Relaxed structures: CuZn2Al

One point defect at a time was put into CuZn2Al: Cu-on-Al antisite; Cu vacancy; Zn vacancy. The perfect cell has 36 atoms. Its lattice was held, and the atoms relaxed.

A neutral Cu-on-Al antisite in CuZn2Al (I4/mmm), 36-atom cell, relaxed in r2SCAN:
{"group": "I4/mmm", "cell": {"a": 11.286, "c": 7.73}, "sites": [["Al", "8h", 0.1657, 0.1657, 0], ["Al", "8j", 0, 0.3336, 0.5], ["Cu", "2a", 0, 0, 0], ["Cu", "2b", 0, 0, 0.5], ["Cu", "8h", 0.1674, 0.1674, 0.5], ["Cu", "8i", 0, 0.3316, 0], ["Zn", "4d", 0, 0.5, 0.25], ["Zn", "16k", 0.1669, 0.3331, 0.25], ["Zn", "16n", 0, 0.1642, 0.2562]]}

A neutral Cu-on-Al antisite in CuZn2Al (I4/mmm), 36-atom cell, relaxed in PBEsol:
{"group": "I4/mmm", "cell": {"a": 11.262, "c": 7.704}, "sites": [["Al", "8h", 0.1655, 0.1655, 0], ["Al", "8j", 0, 0.3342, 0.5], ["Cu", "2a", 0, 0, 0], ["Cu", "2b", 0, 0, 0.5], ["Cu", "8h", 0.1673, 0.1673, 0.5], ["Cu", "8i", 0, 0.3312, 0], ["Zn", "4d", 0, 0.5, 0.25], ["Zn", "16k", 0.1669, 0.3331, 0.25], ["Zn", "16n", 0, 0.164, 0.257]]}

A neutral Cu vacancy in CuZn2Al (I4/mmm), 36-atom cell, relaxed in r2SCAN:
{"group": "I4/mmm", "cell": {"a": 11.286, "c": 7.73}, "sites": [["Al", "2b", 0, 0, 0.5], ["Al", "8h", 0.1624, 0.1624, 0], ["Al", "8j", 0, 0.3346, 0.5], ["Cu", "8h", 0.1704, 0.1704, 0.5], ["Cu", "8i", 0, 0.3269, 0], ["Zn", "4d", 0, 0.5, 0.25], ["Zn", "16k", 0.1666, 0.3334, 0.25], ["Zn", "16n", 0, 0.1649, 0.2533]]}

A neutral Cu vacancy in CuZn2Al (I4/mmm), 36-atom cell, relaxed in PBEsol:
{"group": "I4/mmm", "cell": {"a": 11.262, "c": 7.704}, "sites": [["Al", "2b", 0, 0, 0.5], ["Al", "8h", 0.1614, 0.1614, 0], ["Al", "8j", 0, 0.3347, 0.5], ["Cu", "8h", 0.1706, 0.1706, 0.5], ["Cu", "8i", 0, 0.3272, 0], ["Zn", "4d", 0, 0.5, 0.25], ["Zn", "16k", 0.1667, 0.3333, 0.25], ["Zn", "16n", 0, 0.1649, 0.2537]]}

A neutral Zn vacancy in CuZn2Al (I4/mmm), 36-atom cell, relaxed in r2SCAN:
{"group": "I-4m2", "cell": {"a": 11.286, "c": 7.73}, "sites": [["Al", "2d", 0, 0.5, 0.75], ["Al", "8h", 0.1669, 0.3331, 0.25], ["Al", "8i", 0, 0.1585, 0.7463], ["Cu", "2c", 0, 0.5, 0.25], ["Cu", "8h", 0.166, 0.334, 0.75], ["Cu", "8i", 0, 0.1695, 0.2439], ["Zn", "2a", 0, 0, 0], ["Zn", "8g", 0.1613, 0.1613, 0.5], ["Zn", "8g", 0.1692, 0.1692, 0], ["Zn", "8i", 0, 0.3295, 0.5008], ["Zn", "8i", 0, 0.3329, 0.996]]}

A neutral Zn vacancy in CuZn2Al (I4/mmm), 36-atom cell, relaxed in PBEsol:
{"group": "I-4m2", "cell": {"a": 11.262, "c": 7.704}, "sites": [["Al", "2d", 0, 0.5, 0.75], ["Al", "8h", 0.1668, 0.3332, 0.25], ["Al", "8i", 0, 0.1573, 0.7445], ["Cu", "2c", 0, 0.5, 0.25], ["Cu", "8h", 0.166, 0.334, 0.75], ["Cu", "8i", 0, 0.17, 0.244], ["Zn", "2a", 0, 0, 0], ["Zn", "8g", 0.1615, 0.1615, 0.5], ["Zn", "8g", 0.169, 0.169, 0], ["Zn", "8i", 0, 0.3301, 0.5009], ["Zn", "8i", 0, 0.3325, 0.9954]]}
